Relaxed structures: Zr2InAl

In Zr2InAl, one Zr atom in 18 (site 1 of 2) was replaced by Ti or V. All runs used one cell of 36 atoms, in which the atoms and the lattice relaxed.

Zr2InAl (I-4m2), relaxed in r2SCAN+D3(BJ):
{"group": "I-4m2", "cell": {"a": 4.147, "c": 9.644}, "sites": [["Al", "2d", 0, 0.5, 0.75], ["In", "2b", 0, 0, 0.5], ["Zr", "2a", 0, 0, 0], ["Zr", "2c", 0, 0.5, 0.25]]}

Zr2InAl (I-4m2), relaxed in HSE06:
{"group": "I-4m2", "cell": {"a": 4.155, "c": 9.735}, "sites": [["Al", "2d", 0, 0.5, 0.75], ["In", "2b", 0, 0, 0.5], ["Zr", "2a", 0, 0, 0], ["Zr", "2c", 0, 0.5, 0.25]]}

Zr2InAl (I-4m2), relaxed in HISS:
{"group": "I-4m2", "cell": {"a": 4.147, "c": 9.739}, "sites": [["Al", "2d", 0, 0.5, 0.75], ["In", "2b", 0, 0, 0.5], ["Zr", "2a", 0, 0, 0], ["Zr", "2c", 0, 0.5, 0.25]]}

Ti substituting for Zr (site 1 of 2) in Zr2InAl (I-4m2), 1 in 18, relaxed in r2SCAN:
{"group": "I-4m2", "cell": {"a": 12.464, "c": 9.688}, "sites": [["Al", "2d", 0, 0.5, 0.75], ["Al", "8h", 0.1666, 0.3334, 0.25], ["Al", "8i", 0, 0.1665, 0.7525], ["In", "2b", 0, 0, 0.5], ["In", "8g", 0.1632, 0.1632, 0], ["In", "8i", 0, 0.333, 0.5], ["Ti", "2a", 0, 0, 0], ["Zr", "2c", 0, 0.5, 0.25], ["Zr", "8g", 0.1676, 0.1676, 0.5], ["Zr", "8h", 0.1669, 0.3331, 0.75], ["Zr", "8i", 0, 0.166, 0.2487], ["Zr", "8i", 0, 0.3337, 0]]}

Ti substituting for Zr (site 1 of 2) in Zr2InAl (I-4m2), 1 in 18, relaxed in PBEsol:
{"group": "I-4m2", "cell": {"a": 12.378, "c": 9.548}, "sites": [["Al", "2d", 0, 0.5, 0.75], ["Al", "8h", 0.1666, 0.3334, 0.25], ["Al", "8i", 0, 0.1662, 0.7523], ["In", "2b", 0, 0, 0.5], ["In", "8g", 0.1632, 0.1632, 0], ["In", "8i", 0, 0.333, 0.5], ["Ti", "2a", 0, 0, 0], ["Zr", "2c", 0, 0.5, 0.25], ["Zr", "8g", 0.1676, 0.1676, 0.5], ["Zr", "8h", 0.167, 0.333, 0.75], ["Zr", "8i", 0, 0.1661, 0.2488], ["Zr", "8i", 0, 0.3337, 0]]}

Ti substituting for Zr (site 1 of 2) in Zr2InAl (I-4m2), 1 in 18, relaxed in r2SCAN+D3(BJ):
{"group": "I-4m2", "cell": {"a": 12.405, "c": 9.613}, "sites": [["Al", "2d", 0, 0.5, 0.75], ["Al", "8h", 0.1666, 0.3334, 0.25], ["Al", "8i", 0, 0.1663, 0.7526], ["In", "2b", 0, 0, 0.5], ["In", "8g", 0.1632, 0.1632, 0], ["In", "8i", 0, 0.333, 0.5], ["Ti", "2a", 0, 0, 0], ["Zr", "2c", 0, 0.5, 0.25], ["Zr", "8g", 0.1676, 0.1676, 0.5], ["Zr", "8h", 0.1669, 0.3331, 0.75], ["Zr", "8i", 0, 0.166, 0.2487], ["Zr", "8i", 0, 0.3338, 0]]}

Ti substituting for Zr (site 1 of 2) in Zr2InAl (I-4m2), 1 in 18, relaxed in HSE06:
{"group": "I-4m2", "cell": {"a": 12.43, "c": 9.703}, "sites": [["Al", "2d", 0, 0.5, 0.75], ["Al", "8h", 0.1666, 0.3334, 0.25], ["Al", "8i", 0, 0.1667, 0.7521], ["In", "2b", 0, 0, 0.5], ["In", "8g", 0.1632, 0.1632, 0], ["In", "8i", 0, 0.3331, 0.5], ["Ti", "2a", 0, 0, 0], ["Zr", "2c", 0, 0.5, 0.25], ["Zr", "8g", 0.1675, 0.1675, 0.5], ["Zr", "8h", 0.1669, 0.3331, 0.75], ["Zr", "8i", 0, 0.1658, 0.2487], ["Zr", "8i", 0, 0.3337, 0]]}

Ti substituting for Zr (site 1 of 2) in Zr2InAl (I-4m2), 1 in 18, relaxed in HISS:
{"group": "I-4m2", "cell": {"a": 12.403, "c": 9.707}, "sites": [["Al", "2d", 0, 0.5, 0.75], ["Al", "8h", 0.1665, 0.3335, 0.25], ["Al", "8i", 0, 0.1667, 0.752], ["In", "2b", 0, 0, 0.5], ["In", "8g", 0.1629, 0.1629, 0], ["In", "8i", 0, 0.3331, 0.5001], ["Ti", "2a", 0, 0, 0], ["Zr", "2c", 0, 0.5, 0.25], ["Zr", "8g", 0.1676, 0.1676, 0.5], ["Zr", "8h", 0.1669, 0.3331, 0.75], ["Zr", "8i", 0, 0.1659, 0.2488], ["Zr", "8i", 0, 0.3338, 0]]}

V substituting for Zr (site 1 of 2) in Zr2InAl (I-4m2), 1 in 18, relaxed in r2SCAN:
{"group": "I-4m2", "cell": {"a": 12.443, "c": 9.667}, "sites": [["Al", "2d", 0, 0.5, 0.75], ["Al", "8h", 0.1665, 0.3335, 0.25], ["Al", "8i", 0, 0.1664, 0.7544], ["In", "2b", 0, 0, 0.5], ["In", "8g", 0.1616, 0.1616, 0], ["In", "8i", 0, 0.3328, 0.4996], ["V", "2a", 0, 0, 0], ["Zr", "2c", 0, 0.5, 0.25], ["Zr", "8g", 0.1679, 0.1679, 0.5], ["Zr", "8h", 0.1671, 0.3329, 0.75], ["Zr", "8i", 0, 0.1654, 0.2469], ["Zr", "8i", 0, 0.3341, 0.0001]]}

V substituting for Zr (site 1 of 2) in Zr2InAl (I-4m2), 1 in 18, relaxed in PBEsol:
{"group": "I-4m2", "cell": {"a": 12.354, "c": 9.534}, "sites": [["Al", "2d", 0, 0.5, 0.75], ["Al", "8h", 0.1665, 0.3335, 0.25], ["Al", "8i", 0, 0.1661, 0.7539], ["In", "2b", 0, 0, 0.5], ["In", "8g", 0.1616, 0.1616, 0], ["In", "8i", 0, 0.3328, 0.4996], ["V", "2a", 0, 0, 0], ["Zr", "2c", 0, 0.5, 0.25], ["Zr", "8g", 0.1681, 0.1681, 0.5], ["Zr", "8h", 0.1671, 0.3329, 0.75], ["Zr", "8i", 0, 0.1656, 0.247], ["Zr", "8i", 0, 0.3341, 0]]}

V substituting for Zr (site 1 of 2) in Zr2InAl (I-4m2), 1 in 18, relaxed in r2SCAN+D3(BJ):
{"group": "I-4m2", "cell": {"a": 12.382, "c": 9.598}, "sites": [["Al", "2d", 0, 0.5, 0.75], ["Al", "8h", 0.1665, 0.3335, 0.25], ["Al", "8i", 0, 0.1663, 0.7543], ["In", "2b", 0, 0, 0.5], ["In", "8g", 0.1616, 0.1616, 0], ["In", "8i", 0, 0.3328, 0.4995], ["V", "2a", 0, 0, 0], ["Zr", "2c", 0, 0.5, 0.25], ["Zr", "8g", 0.168, 0.168, 0.5], ["Zr", "8h", 0.1671, 0.3329, 0.75], ["Zr", "8i", 0, 0.1655, 0.2469], ["Zr", "8i", 0, 0.3341, 0.9999]]}

V substituting for Zr (site 1 of 2) in Zr2InAl (I-4m2), 1 in 18, relaxed in HSE06:
{"group": "I-4m2", "cell": {"a": 12.411, "c": 9.676}, "sites": [["Al", "2d", 0, 0.5, 0.75], ["Al", "8h", 0.1664, 0.3336, 0.25], ["Al", "8i", 0, 0.1664, 0.7544], ["In", "2b", 0, 0, 0.5], ["In", "8g", 0.1617, 0.1617, 0], ["In", "8i", 0, 0.333, 0.4998], ["V", "2a", 0, 0, 0], ["Zr", "2c", 0, 0.5, 0.25], ["Zr", "8g", 0.1678, 0.1678, 0.5], ["Zr", "8h", 0.1671, 0.3329, 0.75], ["Zr", "8i", 0, 0.1653, 0.2468], ["Zr", "8i", 0, 0.3341, 0]]}

V substituting for Zr (site 1 of 2) in Zr2InAl (I-4m2), 1 in 18, relaxed in HISS:
{"group": "I-4m2", "cell": {"a": 12.39, "c": 9.673}, "sites": [["Al", "2d", 0, 0.5, 0.75], ["Al", "8h", 0.1664, 0.3336, 0.25], ["Al", "8i", 0, 0.166, 0.7551], ["In", "2b", 0, 0, 0.5], ["In", "8g", 0.1618, 0.1618, 0], ["In", "8i", 0, 0.333, 0.5], ["V", "2a", 0, 0, 0], ["Zr", "2c", 0, 0.5, 0.25], ["Zr", "8g", 0.1677, 0.1677, 0.5], ["Zr", "8h", 0.1671, 0.3329, 0.75], ["Zr", "8i", 0, 0.1655, 0.2469], ["Zr", "8i", 0, 0.3343, 0.9999]]}
